Relaxed structures: Si2GeSn

In Si2GeSn, every Si atom was replaced by Hf or Ta. Each began in the structure of Si2GeSn, and the atoms and the lattice relaxed within its symmetry.

Si2GeSn (R3m), relaxed in PBEsol (our DFT code):
{"group": "R3m", "cell": {"a": 4.064, "c": 20.109}, "sites": [["Ge", "3a", 0, 0, 0.4928], ["Si", "3a", 0, 0, 0.0062], ["Si", "3a", 0, 0, 0.374], ["Sn", "3a", 0, 0, 0.8771]]}

Si2GeSn (R3m), relaxed in WC (Quantum ESPRESSO):
{"group": "R3m", "cell": {"a": 4.066, "c": 20.098}, "sites": [["Ge", "3a", 0, 0, 0.493], ["Si", "3a", 0, 0, 0.006], ["Si", "3a", 0, 0, 0.3741], ["Sn", "3a", 0, 0, 0.8769]]}

Hf2GeSn (R3m), relaxed in PBEsol (our DFT code):
{"group": "R3m", "cell": {"a": 3.594, "c": 23.375}, "sites": [["Ge", "3a", 0, 0, 0.4388], ["Hf", "3a", 0, 0, 0.0319], ["Hf", "3a", 0, 0, 0.603], ["Sn", "3a", 0, 0, 0.1763]]}

Hf2GeSn (R3m), relaxed in WC (Quantum ESPRESSO):
{"group": "R3m", "cell": {"a": 3.604, "c": 23.35}, "sites": [["Ge", "3a", 0, 0, 0.5609], ["Hf", "3a", 0, 0, 0.3971], ["Hf", "3a", 0, 0, 0.968], ["Sn", "3a", 0, 0, 0.824]]}

Hf2GeSn (R3m), relaxed in r2SCAN (our DFT code):
{"group": "R3m", "cell": {"a": 3.652, "c": 23.271}, "sites": [["Ge", "3a", 0, 0, 0.5603], ["Hf", "3a", 0, 0, 0.3979], ["Hf", "3a", 0, 0, 0.9672], ["Sn", "3a", 0, 0, 0.8247]]}

Hf2GeSn (R3m), relaxed in PBE (CP2K):
{"group": "R3m", "cell": {"a": 3.674, "c": 23.602}, "sites": [["Ge", "3a", 0, 0, 0.5616], ["Hf", "3a", 0, 0, 0.3968], ["Hf", "3a", 0, 0, 0.9677], ["Sn", "3a", 0, 0, 0.8239]]}
